Relaxed structures: Co7Pd

One point defect at a time was put into Co7Pd: Co vacancy (site 1 of 3); Co vacancy (site 3 of 3). The perfect cell has 24 atoms. Its lattice was held, and the atoms relaxed.

A neutral Co vacancy (site 1 of 3) in Co7Pd (P-6m2), 24-atom cell, spin-polarized, relaxed in r2SCAN:
{"group": "R32", "cell": {"a": 8.767, "c": 12.21}, "sites": [["Co", "6c", 0, 0, 0.3345], ["Co", "9d", 0, 0.5085, 0], ["Co", "9e", 0, 0.8337, 0.5], ["Co", "18f", 0, 0.8345, 0.165], ["Co", "18f", 0.0018, 0.5092, 0.6663], ["Pd", "9e", 0, 0.3331, 0.5]]}

A neutral Co vacancy (site 1 of 3) in Co7Pd (P-6m2), 24-atom cell, spin-polarized, relaxed in PBEsol:
{"group": "R32", "cell": {"a": 8.69, "c": 12.08}, "sites": [["Co", "6c", 0, 0, 0.3344], ["Co", "9d", 0, 0.5083, 0], ["Co", "9e", 0, 0.8329, 0.5], ["Co", "18f", 0.0002, 0.8342, 0.1662], ["Co", "18f", 0.0014, 0.5078, 0.6664], ["Pd", "9e", 0, 0.3338, 0.5]]}

A neutral Co vacancy (site 3 of 3) in Co7Pd (P-6m2), 24-atom cell, spin-polarized, relaxed in r2SCAN:
23
Lattice="-2.531 -4.3837 4.0699 5.0619 0 4.0699 -2.531 4.3837 4.0699" pbc="T T T"
Co -1.289 0.683 2.074
Co -1.198 -2.194 4.075
Co 0.004 -0.002 4.07
Co 2.525 0.066 4.094
Co 1.301 2.134 4.065
Co -1.31 2.166 4.085
Co -1.298 -3.671 6.04
Pd 2.486 -1.558 6.097
Pd -2.526 -1.464 6.105
Co -3.728 0.738 6.123
Co -1.237 0.775 6.065
Co -2.522 2.933 6.059
Co 2.559 2.86 6.087
Pd 0.061 3.01 6.113
Co -0.001 -1.424 6.169
Co 1.261 0.718 6.151
Co 1.213 -2.233 8.144
Co -2.521 0.066 8.136
Co 2.531 0.051 8.125
Co -1.326 2.164 8.116
Co 1.294 2.175 8.14
Co -0.031 0.025 8.265
Co -0.037 0.014 12.085

A neutral Co vacancy (site 3 of 3) in Co7Pd (P-6m2), 24-atom cell, spin-polarized, relaxed in PBEsol:
23
Lattice="-2.5085 -4.3448 4.0267 5.017 0 4.0267 -2.5085 4.3448 4.0267" pbc="T T T"
Co -1.208 -2.204 4.019
Co 0.004 -0.002 4.027
Co 2.514 0.07 4.039
Co -1.292 2.147 4.037
Co 1.304 2.148 4.034
Co -1.261 -3.619 6.027
Pd 2.473 -1.51 6.032
Pd -2.508 -1.449 6.04
Co -3.739 0.719 6.046
Co -1.247 0.748 6.017
Co -2.506 2.898 6.03
Co 2.525 2.879 6.034
Pd 0.036 2.958 6.048
Co -0.005 -1.443 6.053
Co 1.255 0.721 6.05
Co 3.746 0.706 6.063
Co 1.203 -2.227 8.048
Co 2.512 0.046 8.043
Co -1.312 2.133 8.041
Co -0.018 0.018 8.092
Co -2.487 0.072 8.059
Co 1.299 2.146 8.053
Co -0.025 0.006 12.042
